Computed properties of Na2HOI (Pnma)

This crystal was built from Li2HOI (Pnma) by replacing Li by Na.

Method
The geometry is from PBEsol (our DFT code, 420 eV cutoff) under symmetry constraints. Single-point runs followed with the hybrid B3LYP (VASP). Values from the machine-learned potential SevenNet-l3i5 follow a separate relaxation.

Computing times, on virtual CPUs of a shared Intel Xeon (Granite Rapids) server
Method | k-points | One run
PBEsol (our DFT code) | 2×4×4 | 2.2 min on 1 CPU
B3LYP (VASP) | 1×2×2 | not given
SevenNet-l3i5 | n/a | 1 s on 1 CPU
One run is the wall time to compute the 20-atom cell from scratch, at fixed geometry with those k-points, plus any analysis of its bands, orbitals and charges, which differs between methods.

The cell's proportions changed by 65% as it relaxed. Spin-orbit coupling is left out of the properties listed below, though the crystal holds I. The formation energy's elemental references include the I2 molecule.

Structure
Orthorhombic, Pnma (No. 62), with a = 13.698 Å, b = 6.771 Å, c = 5.167 Å
H 4c (0.0030, 1/4, 0.766)
Na 8d (0.1107, 0.007, 0.499)
O 4c (0.0065, 3/4, 0.421)
I 4c (0.1947, 1/4, 0.020)

Na has 3 I at 3.18 to 3.36 and 2 O at 2.28 to 2.34 Å.

Properties
Property | PBEsol | B3LYP | SevenNet-l3i5
Band gap (eV) | 3.35 | 4.91 | n/a
Formation energy (eV/atom) | −1.363 | n/a | −1.338
Volume per atom (Å³) | 23.96 | n/a | 25.22
Bulk modulus (GPa) | 12 | n/a | 11
Harmonic-mean electron mass (m_e) | 0.387 | n/a | n/a
Shear modulus (GPa) | 5 | n/a | 5
Debye temperature from elasticity (K) | 162 | n/a | 155
Highest TO phonon at Γ (cm⁻¹) | 3665 | n/a | 3689

In PBEsol the gap is nearly direct; the valence edge is mainly I p and O p; the conduction edge is mainly Na s.

Stability
At 0 K, PBEsol finds no imaginary vibration at the zone centre.